Relaxed structures: Y2O3

In Y2O3, one Y atom in 18 (site 1 of 3) was replaced by Sc or Cd. All runs used one cell of 45 atoms, in which the atoms and the lattice relaxed.

Y2O3 (C2/m), relaxed in r2SCAN+rVV10:
{"group": "C2/m", "cell": {"a": 13.882, "b": 3.483, "c": 8.59, "beta": 100.08}, "sites": [["O", "2a", 0, 0, 0], ["O", "4i", 0.0287, 0, 0.6566], ["O", "4i", 0.1279, 0.5, 0.2828], ["O", "4i", 0.1746, 0.5, 0.9699], ["O", "4i", 0.2062, 0.5, 0.6241], ["Y", "4i", 0.0333, 0.5, 0.813], ["Y", "4i", 0.1353, 0, 0.4873], ["Y", "4i", 0.1902, 0, 0.137]]}

Sc substituting for Y (site 1 of 3) in Y2O3 (C2/m), 1 in 18, relaxed in r2SCAN (doubtful: the result may have an error that comes from the set-up or the analysis):
45
Lattice="1.5381 0 -8.4445 -6.9632 -5.215 0.0176 -6.9632 5.215 0.0176" pbc="T T T"
O -5.371 -1.767 -8.391
O -5.371 1.767 -8.391
O -0.955 -1.77 -8.175
O -7.846 0 -8.24
O -0.955 1.77 -8.175
Y -3.012 -1.744 -7.28
Y -3.012 1.744 -7.28
Y -9.865 0 -7.175
Y -6.128 -3.498 -6.883
Y -6.128 3.498 -6.883
Y -6.268 0 -6.73
O -4.047 -3.603 -5.989
O -4.113 0 -6.038
O -4.047 3.603 -5.989
O -6.275 -1.829 -5.491
O 0.592 0 -5.543
O -6.275 1.829 -5.491
O -8.427 0 -5.447
O -1.964 -1.767 -5.244
O -1.964 1.767 -5.244
Y -4.273 -1.778 -4.296
Y -4.273 1.778 -4.296
Sc -11.466 0 -4.24
Y -8.038 -1.725 -4.11
Y -1.19 0 -4.136
Y -8.038 1.725 -4.11
O -10.616 -1.581 -3.175
O -3.46 0 -3.178
O -10.616 1.581 -3.175
O -13.049 0 -2.923
O -6.013 -1.712 -2.849
O -6.013 1.712 -2.849
O -8.334 -3.421 -2.38
O -8.31 0 -2.43
O -8.334 3.421 -2.38
Y -6.217 -3.476 -1.577
Y -6.217 3.476 -1.577
Y -6.263 0 -1.485
Y -9.459 -1.725 -1.173
Y -9.459 1.725 -1.173
Y -2.425 0 -1.126
O -11.47 -1.705 -0.21
O -4.469 0 -0.236
O -11.47 1.705 -0.21
O -0.102 0 -0.075

Sc substituting for Y (site 1 of 3) in Y2O3 (C2/m), 1 in 18, relaxed in PBEsol (doubtful: the result may have an error that comes from the set-up or the analysis):
45
Lattice="1.5257 0 -8.3898 -6.9085 -5.1878 0.0171 -6.9085 5.1878 0.0171" pbc="T T T"
O -5.325 -1.759 -8.338
O -5.325 1.759 -8.338
O -7.781 0 -8.192
O -0.949 -1.761 -8.125
O -0.949 1.761 -8.125
Y -2.99 -1.734 -7.233
Y -2.99 1.734 -7.233
Y -9.784 0 -7.127
Y -6.074 -3.48 -6.844
Y -6.074 3.48 -6.844
Y -6.219 0 -6.681
O -4.075 0 -5.997
O -4.009 -3.588 -5.94
O -4.009 3.588 -5.94
O -6.218 -1.822 -5.454
O 0.589 0 -5.511
O -6.218 1.822 -5.454
O -8.342 0 -5.42
O -1.95 -1.761 -5.21
O -1.95 1.761 -5.21
Y -4.238 -1.769 -4.267
Y -4.238 1.769 -4.267
Sc -11.383 0 -4.219
Y -7.969 -1.715 -4.084
Y -1.184 0 -4.111
Y -7.969 1.715 -4.084
O -3.43 0 -3.158
O -10.556 -1.574 -3.139
O -10.556 1.574 -3.139
O -12.962 0 -2.911
O -5.972 -1.698 -2.833
O -5.972 1.698 -2.833
O -8.271 -3.401 -2.368
O -8.255 0 -2.425
O -8.271 3.401 -2.368
Y -6.161 -3.458 -1.576
Y -6.161 3.458 -1.576
Y -6.221 0 -1.471
Y -9.386 -1.718 -1.167
Y -9.386 1.718 -1.167
Y -2.402 0 -1.119
O -11.381 -1.695 -0.201
O -4.433 0 -0.234
O -11.381 1.695 -0.201
O -0.1 0 -0.078

Sc substituting for Y (site 1 of 3) in Y2O3 (C2/m), 1 in 18, relaxed in r2SCAN+rVV10 (doubtful: the result may have an error that comes from the set-up or the analysis):
45
Lattice="1.5222 0 -8.4242 -6.9286 -5.2055 0.0107 -6.9286 5.2055 0.0107" pbc="T T T"
O -5.361 -1.762 -8.381
O -5.361 1.762 -8.381
O -0.958 -1.764 -8.158
O -7.819 0 -8.228
O -0.958 1.764 -8.158
Y -3.007 -1.74 -7.265
Y -3.007 1.74 -7.265
Y -9.832 0 -7.176
Y -6.11 -3.491 -6.87
Y -6.11 3.491 -6.87
Y -6.247 0 -6.723
O -4.03 -3.593 -5.974
O -4.096 0 -6.024
O -4.03 3.593 -5.974
O -6.251 -1.823 -5.484
O 0.591 0 -5.526
O -6.251 1.823 -5.484
O -8.402 0 -5.443
O -1.952 -1.761 -5.24
O -1.952 1.761 -5.24
Y -4.257 -1.773 -4.292
Y -4.257 1.773 -4.292
Sc -11.401 0 -4.249
Y -8.011 -1.721 -4.108
Y -1.183 0 -4.125
Y -8.011 1.721 -4.108
O -10.559 -1.58 -3.176
O -3.458 0 -3.167
O -10.559 1.58 -3.176
O -5.991 -1.711 -2.853
O -12.981 0 -2.931
O -5.991 1.711 -2.853
O -8.296 -3.422 -2.386
O -8.273 0 -2.432
O -8.296 3.422 -2.386
Y -6.182 -3.471 -1.582
Y -6.182 3.471 -1.582
Y -6.227 0 -1.495
Y -9.404 -1.723 -1.176
Y -9.404 1.723 -1.176
Y -2.414 0 -1.129
O -11.413 -1.706 -0.221
O -4.45 0 -0.237
O -11.413 1.706 -0.221
O -0.089 0 -0.07

Cd substituting for Y (site 1 of 3) in Y2O3 (C2/m), 1 in 18, spin-polarized, relaxed in r2SCAN (doubtful: the result may have an error that comes from the set-up or the analysis):
45
Lattice="1.5363 0 -8.4779 -6.9718 -5.2384 0.0146 -6.9718 5.2384 0.0146" pbc="T T T"
O -0.965 -1.758 -8.208
O -7.893 0 -8.232
O -0.965 1.758 -8.208
Y -3.01 -1.747 -7.306
Y -3.01 1.747 -7.306
Y -9.912 0 -7.218
Y -6.173 -3.516 -6.888
Y -6.173 3.516 -6.888
Y -6.291 0 -6.753
O -4.044 -3.527 -6.101
O -4.129 0 -6.07
O -4.044 3.527 -6.101
O 0.486 0 -5.625
O -6.305 -1.823 -5.517
O -8.484 0 -5.456
O -6.305 1.823 -5.517
O -1.967 -1.765 -5.269
O -1.967 1.765 -5.269
Y -4.293 -1.771 -4.332
Cd -11.356 0 -4.305
Y -4.293 1.771 -4.332
Y -1.177 0 -4.155
Y -8.086 -1.736 -4.121
Y -8.086 1.736 -4.121
O -10.41 -1.736 -3.186
O -3.515 0 -3.186
O -10.41 1.736 -3.186
O -6.026 -1.754 -2.866
O -13.112 0 -2.875
O -6.026 1.754 -2.866
O -8.363 -3.469 -2.385
O -8.303 0 -2.409
O -8.363 3.469 -2.385
Y -6.247 -3.499 -1.553
Y -6.247 3.499 -1.553
Y -6.249 0 -1.538
Y -9.405 -1.732 -1.118
Y -2.463 0 -1.139
Y -9.405 1.732 -1.118
O -11.472 -1.723 -0.237
O -4.497 0 -0.235
O -11.472 1.723 -0.237
O -6.997 -1.77 0.01
O -0.08 0 -0.04
O -6.997 1.77 0.01

Cd substituting for Y (site 1 of 3) in Y2O3 (C2/m), 1 in 18, spin-polarized, relaxed in PBEsol (doubtful: the result may have an error that comes from the set-up or the analysis):
45
Lattice="1.5271 0 -8.4258 -6.9171 -5.213 0.0168 -6.9171 5.213 0.0168" pbc="T T T"
O -0.953 -1.746 -8.158
O -7.833 0 -8.187
O -0.953 1.746 -8.158
Y -2.984 -1.737 -7.26
Y -2.984 1.737 -7.26
Y -9.838 0 -7.17
Y -6.118 -3.498 -6.839
Y -6.118 3.498 -6.839
Y -6.248 0 -6.706
O -3.998 -3.494 -6.072
O -3.998 3.494 -6.072
O -4.092 0 -6.032
O 0.498 0 -5.579
O -6.251 -1.816 -5.48
O -6.251 1.816 -5.48
O -8.399 0 -5.431
O -1.943 -1.751 -5.238
O -1.943 1.751 -5.238
Y -4.258 -1.766 -4.302
Y -4.258 1.766 -4.302
Cd -11.266 0 -4.249
Y -8.028 -1.727 -4.091
Y -1.167 0 -4.118
Y -8.028 1.727 -4.091
O -10.33 -1.736 -3.16
O -3.49 0 -3.164
O -10.33 1.736 -3.16
O -5.992 -1.743 -2.851
O -5.992 1.743 -2.851
O -13.019 0 -2.847
O -8.294 -3.464 -2.366
O -8.247 0 -2.4
O -8.294 3.464 -2.366
Y -6.198 -3.476 -1.541
Y -6.205 0 -1.528
Y -6.198 3.476 -1.541
Y -9.333 -1.728 -1.115
Y -2.441 0 -1.132
Y -9.333 1.728 -1.115
O -11.379 -1.717 -0.229
O -4.463 0 -0.235
O -11.379 1.717 -0.229
O -6.946 -1.761 0.006
O -0.066 0 -0.028
O -6.946 1.761 0.006

Cd substituting for Y (site 1 of 3) in Y2O3 (C2/m), 1 in 18, spin-polarized, relaxed in r2SCAN+rVV10 (doubtful: the result may have an error that comes from the set-up or the analysis):
45
Lattice="1.5222 0 -8.4564 -6.9402 -5.2279 0.0087 -6.9402 5.2279 0.0087" pbc="T T T"
O -0.967 -1.754 -8.19
O -7.866 0 -8.219
O -0.967 1.754 -8.19
Y -3.006 -1.743 -7.291
Y -3.006 1.743 -7.291
Y -9.879 0 -7.211
Y -6.155 -3.508 -6.875
Y -6.155 3.508 -6.875
Y -6.269 0 -6.746
O -4.029 -3.521 -6.08
O -4.111 0 -6.054
O -4.029 3.521 -6.08
O 0.485 0 -5.609
O -6.279 -1.818 -5.509
O -8.454 0 -5.453
O -6.279 1.818 -5.509
O -1.956 -1.761 -5.263
O -1.956 1.761 -5.263
Y -4.278 -1.767 -4.327
Cd -11.299 0 -4.313
Y -4.278 1.767 -4.327
Y -8.055 -1.732 -4.117
Y -1.173 0 -4.144
Y -8.055 1.732 -4.117
O -10.374 -1.728 -3.182
O -3.512 0 -3.173
O -10.374 1.728 -3.182
O -6.006 -1.752 -2.868
O -13.053 0 -2.884
O -6.006 1.752 -2.868
O -8.331 -3.462 -2.39
O -8.27 0 -2.412
O -8.331 3.462 -2.39
Y -6.215 -3.495 -1.559
Y -6.215 3.495 -1.559
Y -6.215 0 -1.545
Y -9.359 -1.728 -1.123
Y -2.449 0 -1.14
Y -9.359 1.728 -1.123
O -11.42 -1.721 -0.244
O -4.476 0 -0.236
O -11.42 1.721 -0.244
O -6.963 -1.763 0.006
O -0.074 0 -0.038
O -6.963 1.763 0.006
